Relaxed structures: InP

Films of InP were cut with (10-10) or (11-20) faces. Each has the bulk's composition, and bare surfaces. The in-plane lattice was held at the bulk's, and all atoms relaxed.

The (10-10) surface of InP (P63mc), 10.8 Å film, relaxed in r2SCAN:
12
Lattice="4.1692 0 0 0 6.8449 0 0 0 21.42" pbc="T T F"
P 2.085 4.215 6.241
In 2.085 6.533 7.031
In 0 3.556 7.563
P 0 0.945 7.726
P 0 4.351 10.044
In 0 0.079 10.185
In 2.085 3.501 11.235
P 2.085 0.929 11.376
P 2.085 4.367 13.694
In 2.085 0.133 13.857
In 0 3.111 14.389
P 0 0.793 15.179

The (11-20) surface of InP (P63mc), 10.4 Å film, relaxed in r2SCAN:
20
Lattice="6.8449 0 0 0 7.2212 0 0 0 21.3337" pbc="T T F"
P 4.271 1.334 6.308
P 0.848 5.887 6.308
In 6.627 0.832 6.941
In 3.204 6.389 6.941
In 3.51 2.384 8.515
In 0.087 4.838 8.515
P 0.926 2.412 8.566
P 4.348 4.809 8.566
In 0.074 1.211 10.667
P 4.339 1.222 10.667
P 0.917 5.999 10.667
In 3.497 6.01 10.667
P 0.926 2.412 12.768
In 3.51 2.384 12.818
In 0.087 4.838 12.818
P 4.348 4.809 12.768
In 6.627 0.832 14.393
In 3.204 6.389 14.393
P 4.271 1.334 15.026
P 0.848 5.887 15.026
